Relaxed structures: CuInSSe

In CuInSSe, one In atom in 9 was replaced by Zr or Pb. All runs used one cell of 36 atoms, in which the atoms and the lattice relaxed.

CuInSSe (P3m1), relaxed in PBE (Quantum ESPRESSO):
{"group": "P3m1", "cell": {"a": 4.057, "c": 6.632}, "sites": [["Cu", "1b", "1/3", "2/3", 0.0094], ["In", "1a", 0, 0, 0.4852], ["S", "1b", "1/3", "2/3", 0.6553], ["Se", "1a", 0, 0, 0.0984]]}

Zr substituting for In in CuInSSe (P3m1), 1 in 9, relaxed in PBE (Quantum ESPRESSO):
{"group": "R3m", "cell": {"a": 12.257, "c": 19.786}, "sites": [["Cu", "9b", 0.2206, 0.1103, 0.6717], ["Cu", "9b", 0.2215, 0.1107, 0.3359], ["Cu", "9b", 0.2219, 0.1109, 0.0009], ["In", "3a", 0, 0, 0.1615], ["In", "3a", 0, 0, 0.4957], ["In", "18c", 0.0014, 0.3381, 0.8276], ["S", "9b", 0.2194, 0.1097, 0.5531], ["S", "9b", 0.2205, 0.1102, 0.2178], ["S", "9b", 0.2221, 0.1111, 0.882], ["Se", "3a", 0, 0, 0.0314], ["Se", "3a", 0, 0, 0.3661], ["Se", "3a", 0, 0, 0.7144], ["Se", "18c", 0.0003, 0.3335, 0.6974], ["Zr", "3a", 0, 0, 0.8417]]}

Pb substituting for In in CuInSSe (P3m1), 1 in 9, relaxed in PBE (Quantum ESPRESSO):
{"group": "R3m", "cell": {"a": 12.224, "c": 19.94}, "sites": [["Cu", "9b", 0.2176, 0.1088, 0.3419], ["Cu", "9b", 0.22, 0.44, 0.3361], ["Cu", "9b", 0.2219, 0.111, 0.0018], ["In", "3a", 0, 0, 0.163], ["In", "3a", 0, 0, 0.5142], ["In", "18c", 0.0032, 0.3337, 0.8291], ["Pb", "3a", 0, 0, 0.8076], ["S", "9b", 0.2129, 0.4257, 0.2169], ["S", "9b", 0.2172, 0.4344, 0.5515], ["S", "9b", 0.221, 0.1105, 0.2209], ["Se", "3a", 0, 0, 0.0334], ["Se", "3a", 0, 0, 0.38], ["Se", "3a", 0, 0, 0.6614], ["Se", "18c", 0.0011, 0.3337, 0.7005]]}
